Monoclinic IrAg2Zn6 from first principles

IrAg2Zn6 was derived from IrAu2Zn6 (C2/m) by replacing Au by Ag.

Method
r2SCAN: meta-GGA DFT (VASP), gave the structure
SevenNet-l3i5: machine-learned potential, relaxed for itself

Computing times, on virtual CPUs of a shared Intel Xeon server
Method | k-points | One run
r2SCAN (VASP) | 10×10×5 | not given
r2SCAN (GPAW) | 10×10×5 | 16 min on 8 CPUs
SevenNet-l3i5 | n/a | 1 s on 1 CPU
One run is the wall time to compute the 9-atom cell from scratch, at fixed geometry with those k-points, plus any analysis of its bands, orbitals and charges, which differs between methods.

The density of states is a broadened average over interpolated bands, and can be 20% or more from the value at the Fermi level itself. The k-mesh alone can make changes of about 3% in the density of states, so its trend here is hardly resolved.

Structure
data_IrAg2Zn6
_symmetry_space_group_name_H-M 'C2/m'
_symmetry_Int_Tables_number 12
_cell_length_a 8.951
_cell_length_b 3.948
_cell_length_c 8.076
_cell_angle_alpha 90
_cell_angle_beta 113.6
_cell_angle_gamma 90
loop_
_atom_site_label
_atom_site_fract_x
_atom_site_fract_y
_atom_site_fract_z
Zn1 0.007 0 0.6732
Zn2 0.3286 0 0.0969
Zn3 0.6499 0 0.2149
Ir1 0 0 0
Ag1 0.3271 0 0.4312

Stability
At 0 K, SevenNet-l3i5 finds no imaginary vibration in a supercell of 72 atoms.

Properties
Property | Method and value
Formation energy (eV/atom) | r2SCAN gives −0.137, SevenNet-l3i5 gives −0.147
Volume per atom (Å³) | r2SCAN gives 14.53, SevenNet-l3i5 gives 15.17
Bulk modulus (GPa) | SevenNet-l3i5 gives 110
Density of states within 0.4 eV of E_F (states/eV per atom) | r2SCAN gives 0.25

It has no band gap in r2SCAN.